Relaxed structures: LaRh2Zn3

One point defect at a time was put into LaRh2Zn3: Rh-on-Zn antisite; Rh vacancy; La-on-Rh antisite. The perfect cell has 36 atoms. Its lattice was held, and the atoms relaxed.

A neutral Rh-on-Zn antisite in LaRh2Zn3 (P6/mmm), 36-atom cell, relaxed in r2SCAN:
{"group": "C2/m", "cell": {"a": 16.263, "b": 9.39, "c": 9.848, "beta": 123.4}, "sites": [["La", "4i", 0.0801, 0, 0.2553], ["La", "4i", 0.0828, 0.5, 0.7501], ["La", "4i", 0.2441, 0, 0.7459], ["Rh", "2c", 0, 0, 0.5], ["Rh", "8j", 0.0836, 0.3336, 0.2529], ["Rh", "8j", 0.0852, 0.1742, 0.7606], ["Rh", "8j", 0.2499, 0.3316, 0.7478], ["Zn", "2b", 0, 0.5, 0], ["Zn", "4e", 0.25, 0.25, 0], ["Zn", "4f", 0.25, 0.25, 0.5], ["Zn", "4i", 0.1664, 0.5, 0.5016], ["Zn", "4i", 0.1667, 0, 0.0054], ["Zn", "8j", 0.0816, 0.2453, 0.5016], ["Zn", "8j", 0.0839, 0.2532, 0.0056]]}

A neutral Rh-on-Zn antisite in LaRh2Zn3 (P6/mmm), 36-atom cell, relaxed in PBEsol:
{"group": "C2/m", "cell": {"a": 16.067, "b": 9.276, "c": 9.812, "beta": 123.08}, "sites": [["La", "4i", 0.0807, 0, 0.255], ["La", "4i", 0.083, 0.5, 0.7504], ["La", "4i", 0.2447, 0, 0.7459], ["Rh", "2c", 0, 0, 0.5], ["Rh", "8j", 0.0834, 0.3335, 0.2522], ["Rh", "8j", 0.085, 0.1726, 0.7589], ["Rh", "8j", 0.2498, 0.332, 0.7481], ["Zn", "2b", 0, 0.5, 0], ["Zn", "4e", 0.25, 0.25, 0], ["Zn", "4f", 0.25, 0.25, 0.5], ["Zn", "4i", 0.166, 0.5, 0.5012], ["Zn", "4i", 0.1666, 0, 0.0046], ["Zn", "8j", 0.0819, 0.2459, 0.5013], ["Zn", "8j", 0.0839, 0.2526, 0.0047]]}

A neutral Rh vacancy in LaRh2Zn3 (P6/mmm), 36-atom cell, relaxed in r2SCAN:
{"group": "R32", "cell": {"a": 9.39, "c": 24.663}, "sites": [["La", "9d", 0, 0.6667, 0], ["La", "9e", 0, 0.6667, 0.5], ["Rh", "3b", 0, 0, 0.5], ["Rh", "6c", 0, 0, 0.1647], ["Rh", "6c", 0, 0, 0.3333], ["Rh", "9d", 0, 0.3314, 0], ["Rh", "9e", 0, 0.3317, 0.5], ["Zn", "18f", 0.0002, 0.166, 0.7504], ["Zn", "18f", 0.0005, 0.1672, 0.9171], ["Zn", "18f", 0.0005, 0.1669, 0.4166]]}

A neutral Rh vacancy in LaRh2Zn3 (P6/mmm), 36-atom cell, relaxed in PBEsol:
{"group": "R32", "cell": {"a": 9.276, "c": 24.664}, "sites": [["La", "9d", 0, 0.6665, 0], ["La", "9e", 0, 0.6658, 0.5], ["Rh", "3a", 0, 0, 0], ["Rh", "6c", 0, 0, 0.1667], ["Rh", "6c", 0, 0, 0.3353], ["Rh", "9d", 0, 0.3325, 0], ["Rh", "9e", 0, 0.333, 0.5], ["Zn", "18f", 0.0003, 0.166, 0.2504], ["Zn", "18f", 0.0003, 0.167, 0.9168], ["Zn", "18f", 0.0004, 0.1667, 0.4175]]}

A neutral La-on-Rh antisite in LaRh2Zn3 (P6/mmm), 36-atom cell, relaxed in r2SCAN:
{"group": "R32", "cell": {"a": 9.39, "c": 24.663}, "sites": [["La", "3a", 0, 0, 0], ["La", "9d", 0, 0.6514, 0], ["La", "9e", 0, 0.6674, 0.5], ["Rh", "3b", 0, 0, 0.5], ["Rh", "6c", 0, 0, 0.1678], ["Rh", "6c", 0, 0, 0.3302], ["Rh", "9d", 0, 0.3269, 0], ["Rh", "9e", 0, 0.3112, 0.5], ["Zn", "18f", 0.0013, 0.1703, 0.2486], ["Zn", "18f", 0.0013, 0.1623, 0.5855], ["Zn", "18f", 0.0019, 0.1804, 0.9089]]}

A neutral La-on-Rh antisite in LaRh2Zn3 (P6/mmm), 36-atom cell, relaxed in PBEsol:
{"group": "R32", "cell": {"a": 9.276, "c": 24.664}, "sites": [["La", "3b", 0, 0, 0.5], ["La", "9d", 0, 0.667, 0], ["La", "9e", 0, 0.6524, 0.5], ["Rh", "3a", 0, 0, 0], ["Rh", "6c", 0, 0, 0.1693], ["Rh", "6c", 0, 0, 0.3322], ["Rh", "9d", 0, 0.3129, 0], ["Rh", "9e", 0, 0.3278, 0.5], ["Zn", "18f", 0.0012, 0.1629, 0.0852], ["Zn", "18f", 0.0014, 0.1699, 0.7488], ["Zn", "18f", 0.0018, 0.179, 0.4094]]}
